Computed properties of Mg2AsCl (R3m)

This crystal was built from Mg2PCl (R3m; itself made from ZnSe by substitution) by replacing P by As.

How was it computed?
PBEsol: plane-wave DFT (VASP), gave the structure
HSE06: hybrid DFT (VASP), at the PBEsol geometry
MACE-MPA-0: machine-learned potential, relaxed for itself
r2SCAN: meta-GGA DFT (GPAW), at the PBEsol geometry

Computing times, on virtual CPUs of a shared server
Method | k-points | One run
PBEsol (VASP) | 8×8×8 | not given
r2SCAN (GPAW) | 8×8×8 | 6 min on 2 CPUs
HSE06 (VASP) | 4×4×4 | not given
MACE-MPA-0 | n/a | under 1 s on 1 CPU
One run is the wall time to compute the 4-atom cell from scratch, at fixed geometry with those k-points, plus any analysis of its bands, orbitals and charges, which differs between methods.

Where are the atoms?
The crystal is trigonal, R3m (No. 160, hexagonal axes), with a = 4.366 Å, c = 18.843 Å. Its sites are Mg 3a (0, 0, 0.9818), 3a (0, 0, 0.5051); As 3a (0, 0, 0.6360); Cl 3a (0, 0, 0.1272).

What does the calculation predict?
Property | Method and value
Band gap (eV) | PBEsol gives 0.00, HSE06 gives 0.65, r2SCAN gives 0.39
Formation energy (eV/atom) | PBEsol gives −0.797, MACE-MPA-0 gives −0.876
Volume per atom (Å³) | PBEsol gives 25.92, MACE-MPA-0 gives 27.58
Bulk modulus (GPa) | PBEsol gives 29, MACE-MPA-0 gives 33
Shear modulus (GPa) | MACE-MPA-0 gives 12
Debye temperature from elasticity (K) | MACE-MPA-0 gives 249
Highest TO phonon at Γ (cm⁻¹) | PBEsol gives 324, MACE-MPA-0 gives 341

It has no band gap in PBEsol.

What is known of its stability?
At 0 K, PBEsol finds no imaginary vibration at the zone centre.